Computed properties of CdHgZn6Te3Se5 (Cm)

This crystal was modelled from CdHgZn6Te8 (Cm; itself made from ZnTe by substitution) by replacing 62.5% of the Te by Se in an ordered pattern.

Method
The geometry is from r2SCAN (VASP, 450 eV cutoff) under symmetry constraints. Single-point runs followed with the hybrid HSE06 (VASP). Values from PBEsol (VASP) follow a separate relaxation.

Computing times, on virtual CPUs of a shared Intel Xeon server
Method | k-points | One run
r2SCAN (VASP) | 6×4×6 | not given
r2SCAN (GPAW) | 6×4×6 | 50 min on 8 CPUs
PBEsol (VASP) | 6×4×6 | not given
r2SCAN+D3(BJ) (VASP) | 6×4×6 | not given
HLE17 (VASP) | 6×4×6 | not given
HSEsol (VASP) | 3×2×3 | not given
HSE06 (VASP) | 3×2×3 | not given
One run is the wall time to compute the 16-atom cell from scratch, at fixed geometry with those k-points, plus any analysis of its bands, orbitals and charges, which differs between methods.

Spin-orbit coupling is left out of the properties listed below, though the crystal holds Hg and Te.

Structure
The crystal is monoclinic (Cm). Its primitive cell in extended XYZ format, in Å:
16
Lattice="-4.199 0 0 0 7.2399 0.0015 2.0995 -3.6236 -13.9056" pbc="T T T"
Zn 0 4.77 -0.097
Zn -2.099 5.922 -3.387
Zn 0 -2.404 -13.904
Zn 0 2.537 -3.523
Zn -2.099 1.295 -6.7
Zn 0 4.719 -6.99
Cd 0 2.466 -10.672
Se 0 4.819 -2.581
Se 0 2.446 -5.993
Se 0 2.38 -13.289
Se 0 4.779 -9.438
Se -2.099 -1.229 -13.155
Te -2.099 -1.259 -6.022
Te -2.099 1.226 -2.628
Te -2.099 1.287 -9.338
Hg -2.099 -1.206 -10.47

Stability
At 0 K, the machine-learned potential MACE-MPA-0 finds no imaginary vibration in a supercell of 32 atoms. Its r2SCAN energy of mixing from CdHgZn6Te8 and CdHgZn6Se8 in the Cm structure is +26 meV/atom.

Properties
Method | Band gap (eV) | Formation energy (eV/atom) | Volume per atom (Å³) | Harmonic-mean electron mass (m_e)
r2SCAN | 0.69 | −0.619 | 26.42 | 0.098
HSE06 | 1.18 | n/a | n/a | n/a
PBEsol | 0.20 | −0.462 | 25.90 | n/a

In r2SCAN the gap is direct; the valence edge is mainly Te p and Se p; the conduction edge is mainly Zn s and Se s.